Relaxed structures: SnGeS4

One point defect at a time was put into a sheet of SnGeS4: S vacancy; Ge vacancy; Sn vacancy. The perfect cell has 24 atoms. Its lattice was held, and the atoms relaxed.

A sheet of SnGeS4, relaxed in PBE:
24
Lattice="10.3317 0 0 0 10.3317 0 0 0 15.9509" pbc="T T F"
S 1.204 1.379 6.499
S 6.37 1.379 6.499
S 3.962 3.787 6.499
S 9.127 3.787 6.499
S 1.204 6.545 6.499
S 6.37 6.545 6.499
S 3.962 8.953 6.499
S 9.127 8.953 6.499
Sn 2.583 0 7.975
Sn 7.749 0 7.975
Ge 0 2.583 7.975
Ge 5.166 2.583 7.975
Sn 2.583 5.166 7.975
Sn 7.749 5.166 7.975
Ge 0 7.749 7.975
Ge 5.166 7.749 7.975
S 3.962 1.379 9.452
S 9.127 1.379 9.452
S 1.204 3.787 9.452
S 6.37 3.787 9.452
S 3.962 6.545 9.452
S 9.127 6.545 9.452
S 1.204 8.953 9.452
S 6.37 8.953 9.452

A neutral S vacancy in a sheet of SnGeS4, 24-atom cell, relaxed in PBE:
23
Lattice="10.3317 0 0 0 10.3317 0 0 0 15.9509" pbc="T T F"
S 6.401 1.346 6.37
S 3.929 3.819 6.37
S 1.187 1.348 6.469
S 3.931 8.936 6.469
S 9.12 3.812 6.594
S 1.186 6.534 6.572
S 6.395 6.537 6.594
S 9.117 8.934 6.572
Ge 4.986 2.404 7.776
Sn 7.739 0.045 7.969
Sn 2.833 0.25 7.983
Ge 0.043 2.546 7.97
Sn 2.628 5.156 7.969
Ge 5.129 7.791 7.97
Sn 7.678 5.095 8.107
Ge 0.063 7.812 8.065
S 6.13 3.547 9.379
S 1.409 3.615 9.438
S 1.349 9.097 9.43
S 6.197 9.157 9.438
S 9.11 1.415 9.46
S 3.997 6.527 9.46
S 9.133 6.55 9.527

A neutral Ge vacancy in a sheet of SnGeS4, 24-atom cell, spin-polarized, relaxed in PBE:
23
Lattice="10.3317 0 0 0 10.3317 0 0 0 15.9509" pbc="T T F"
S 1.844 1.621 6.018
S 6.193 1.48 6.405
S 3.961 8.795 6.425
S 9.023 8.893 6.399
S 3.724 3.798 6.601
S 6.342 6.345 6.64
S 1.009 6.298 6.737
S 9.29 3.292 7.261
Sn 2.508 0.035 7.646
Sn 7.729 0.14 7.795
Ge 5.057 2.585 7.991
Ge 5.166 7.751 7.991
Ge 10.165 7.751 7.991
Sn 7.729 5.031 8.187
Sn 2.508 5.136 8.336
S 9.29 1.879 8.721
S 1.009 9.205 9.245
S 6.342 9.158 9.342
S 3.724 1.373 9.381
S 6.193 3.691 9.577
S 9.023 6.61 9.583
S 3.961 6.707 9.558
S 1.844 3.55 9.965

A neutral Sn vacancy in a sheet of SnGeS4, 24-atom cell, relaxed in PBE:
23
Lattice="10.3317 0 0 0 10.3317 0 0 0 15.9509" pbc="T T F"
S 6.626 1.444 6.313
S 8.855 8.887 6.313
S 3.798 3.692 6.417
S 1.351 6.638 6.417
S 9.281 3.746 6.643
S 6.2 6.584 6.643
S 1.042 0.702 7.225
S 4.107 9.628 7.225
Ge 5.211 2.469 7.711
Ge 10.27 7.861 7.711
Sn 7.74 -0.001 7.974
Sn 2.575 5.165 7.974
Sn 7.74 5.165 7.974
Ge 10.27 2.469 8.237
Ge 5.211 7.861 8.237
S 4.107 0.702 8.724
S 1.042 9.628 8.724
S 6.2 3.746 9.306
S 9.281 6.584 9.306
S 1.351 3.692 9.532
S 3.798 6.638 9.532
S 8.855 1.444 9.636
S 6.626 8.887 9.636
